Computed properties of YInAlN3 (Imm2)

YInAlN3 was modelled from ScInAlN3 (Imm2; itself made from ScN by substitution) by replacing Sc by Y.

PBEsol: plane-wave DFT (VASP), gave the structure
MACE-MPA-0: machine-learned potential, relaxed for itself

Computing times, on virtual CPUs of a shared server
Method | k-points | One run
PBEsol (VASP) | 9×9×9 | 2.8 min on 1 CPU
MACE-MPA-0 | n/a | under 1 s on 1 CPU
One run is the wall time to compute the 6-atom cell from scratch, at fixed geometry with those k-points, plus any analysis of its bands, orbitals and charges, which differs between methods.

A machine-learned potential finds that this structure, once disturbed, distorts and gains at least 119 meV per atom.

The crystal is orthorhombic (Imm2). Its primitive cell in JSON:
{"lattice_angstrom": [[0.0, 3.1865, 0.0], [0.0, 0.0, 4.6682], [4.7767, -1.5933, -2.3341]], "species": ["N", "N", "N", "Al", "Y", "In"], "fractional": [[0.0219, 0.5219, 0.0439], [0.6704, 0.1704, 0.3407], [0.3114, 0.8114, 0.6229], [0.6666, 0.6666, 0.3331], [0.9984, 0.9984, 0.9967], [0.3313, 0.3313, 0.6626]]}

Y has 6 N at 2.29 to 2.39 Å; Al has 6 N at 2.11 to 2.33 Å; In has 6 N at 2.21 to 2.42 Å.

Property | PBEsol | MACE-MPA-0
Band gap (eV) | 1.37 | n/a
Formation energy (eV/atom) | −0.875 | −0.765
Volume per atom (Å³) | 11.84 | 12.24
Harmonic-mean electron mass (m_e) | 0.167 | n/a
Harmonic-mean hole mass (m_e) | 0.46 | n/a

In PBEsol the gap is direct; the valence edge is mainly N p.

At 0 K, MACE-MPA-0 finds it unstable, with imaginary vibration at the zone centre (down to 283i cm⁻¹).